Relaxed structures: AlGaP2

One point defect at a time was put into AlGaP2: P vacancy (next to 1 Al and 3 Ga); P vacancy (next to 3 Al and 1 Ga); Ga vacancy (site 2 of 2). The perfect cell has 32 atoms. Its lattice was held, and the atoms relaxed.

A neutral P vacancy (next to 1 Al and 3 Ga) in AlGaP2 (P3m1), 32-atom cell, spin-polarized, relaxed in PBE (VASP):
{"group": "P3m1", "cell": {"a": 7.768, "c": 12.772}, "sites": [["Al", "1a", 0, 0, 0.0162], ["Al", "1b", "1/3", "2/3", 0.7485], ["Al", "3d", 0.0015, 0.5008, 0.9998], ["Al", "3d", 0.3313, 0.1657, 0.7525], ["Ga", "1a", 0, 0, 0.5003], ["Ga", "1b", "1/3", "2/3", 0.2511], ["Ga", "3d", 0.3236, 0.1618, 0.2436], ["Ga", "3d", 0.501, 0.0019, 0.4989], ["P", "1a", 0, 0, 0.6881], ["P", "1b", "1/3", "2/3", 0.4385], ["P", "1b", "1/3", "2/3", 0.9354], ["P", "3d", 0.0019, 0.5009, 0.186], ["P", "3d", 0.3283, 0.1642, 0.942], ["P", "3d", 0.3313, 0.1657, 0.4336], ["P", "3d", 0.5009, 0.0018, 0.6886]]}

A neutral P vacancy (next to 3 Al and 1 Ga) in AlGaP2 (P3m1), 32-atom cell, spin-polarized, relaxed in PBE (VASP):
{"group": "P3m1", "cell": {"a": 7.768, "c": 12.772}, "sites": [["Al", "1b", "1/3", "2/3", 0.9987], ["Al", "1c", "2/3", "1/3", 0.7512], ["Al", "3d", 0.1665, 0.3331, 0.7447], ["Al", "3d", 0.3314, 0.1657, 0.9985], ["Ga", "1b", "1/3", "2/3", 0.5318], ["Ga", "1c", "2/3", "1/3", 0.2483], ["Ga", "3d", 0.168, 0.336, 0.2532], ["Ga", "3d", 0.3318, 0.1659, 0.497], ["P", "1b", "1/3", "2/3", 0.186], ["P", "1c", "2/3", "1/3", 0.4355], ["P", "1c", "2/3", "1/3", 0.9382], ["P", "3d", 0.1675, 0.335, 0.9327], ["P", "3d", 0.171, 0.3421, 0.4424], ["P", "3d", 0.3313, 0.1657, 0.1872], ["P", "3d", 0.3364, 0.1682, 0.685]]}

A neutral Ga vacancy (site 2 of 2) in AlGaP2 (P3m1), 32-atom cell, spin-polarized, relaxed in PBE (VASP):
{"group": "P3m1", "cell": {"a": 7.768, "c": 12.772}, "sites": [["Al", "1a", 0, 0, 0.9998], ["Al", "1b", "1/3", "2/3", 0.7495], ["Al", "3d", 0.33, 0.165, 0.7474], ["Al", "3d", 0.5, 0.0001, 0.9987], ["Ga", "1b", "1/3", "2/3", 0.2498], ["Ga", "3d", 0.3345, 0.1672, 0.2536], ["Ga", "3d", 0.5001, 0.0001, 0.5011], ["P", "1a", 0, 0, 0.1879], ["P", "1a", 0, 0, 0.6842], ["P", "1b", "1/3", "2/3", 0.4373], ["P", "1b", "1/3", "2/3", 0.937], ["P", "3d", 0.0001, 0.5, 0.6881], ["P", "3d", 0.331, 0.1655, 0.4393], ["P", "3d", 0.3325, 0.1663, 0.9364], ["P", "3d", 0.5001, 0.0003, 0.1868]]}
